Relaxed structures: ZnSiN2

The amount of Au in strained ZnSiN2 was varied, by putting it in place of one Zn atom in cells of 32 and 16 atoms. In each cell the atoms and the lattice normal to the strained plane relaxed.

ZnSiN2 (Cm), under +3% of biaxial strain in the (11-20) plane (on the ordered crystal's own axes), relaxed in PBE (VASP):
{"group": "Cm", "cell": {"a": 5.482, "b": 3.025, "c": 5.429, "beta": 90.0}, "sites": [["N", "2a", 0.0058, 0, 0.1636], ["N", "2a", 0.332, 0, 0.5964], ["Si", "2a", 0.4981, 0.5, 0.4719], ["Zn", "2a", 0.3308, 0, 0.008]]}

Au substituting for Zn in ZnSiN2 (Cm), under +3% of biaxial strain in the (11-20) plane (on the ordered crystal's own axes), 12.5% Au, spin-polarized, relaxed in PBE (VASP):
32
Lattice="-5.4293 5.4816 0 -5.4293 -5.4816 0 5.4293 0 6.0258" pbc="T T T"
Zn -5.383 -3.614 0.013
Si -2.764 -0.018 0.013
N -2.165 1.83 0.011
N -4.451 -2.756 1.506
Si -2.802 -2.774 1.506
N -7.855 -0.943 1.506
N -2.114 -0.931 1.506
Zn 0.07 -0.926 1.506
Au -5.737 -0.808 1.506
N -4.586 2.745 1.506
Si -2.908 2.707 1.506
N -2.169 -3.679 3.038
Si -2.764 -0.018 3
Si 2.518 -0.005 3.039
N -4.429 0.054 3.028
Zn -5.396 1.778 3.017
N -2.165 1.83 3.002
Zn 0.046 1.867 3
N 0.832 0.049 3.063
Zn -5.387 -0.944 4.447
Si -2.848 -2.758 4.528
N 0.905 -2.71 4.497
N -2.173 -0.931 4.526
Si -2.848 2.724 4.511
N 0.905 2.772 4.541
N -2.173 4.551 4.512
Zn 0.042 -0.944 4.592
N -4.597 0.049 5.976
Si -2.912 -0.005 5.999
N 1 0.054 6.011
N -2.169 1.802 6
Zn 0.033 1.778 6.022

Au substituting for Zn in ZnSiN2 (Cm), under +3% of biaxial strain in the (11-20) plane (on the ordered crystal's own axes), 25% Au, spin-polarized, relaxed in PBE (VASP):
16
Lattice="0 0 -6.0357 -5.4293 0 3.0179 0 5.4816 3.0179" pbc="T T T"
Si -2.875 0.04 -3.034
N -4.554 0.071 -3.032
N -2.139 1.828 -3.025
N -4.388 2.657 -1.509
Si -2.729 2.739 -1.509
N -2.183 4.592 -1.509
Si -2.875 0.04 0.017
N -4.554 0.071 0.015
Zn -5.377 1.836 0.029
N -2.139 1.828 0.007
N -4.492 2.795 1.509
Si -2.807 2.775 1.509
Au -0.299 4.217 1.509
Zn -5.364 4.572 1.509
N -2.357 4.647 1.509
Zn -5.377 1.836 2.989
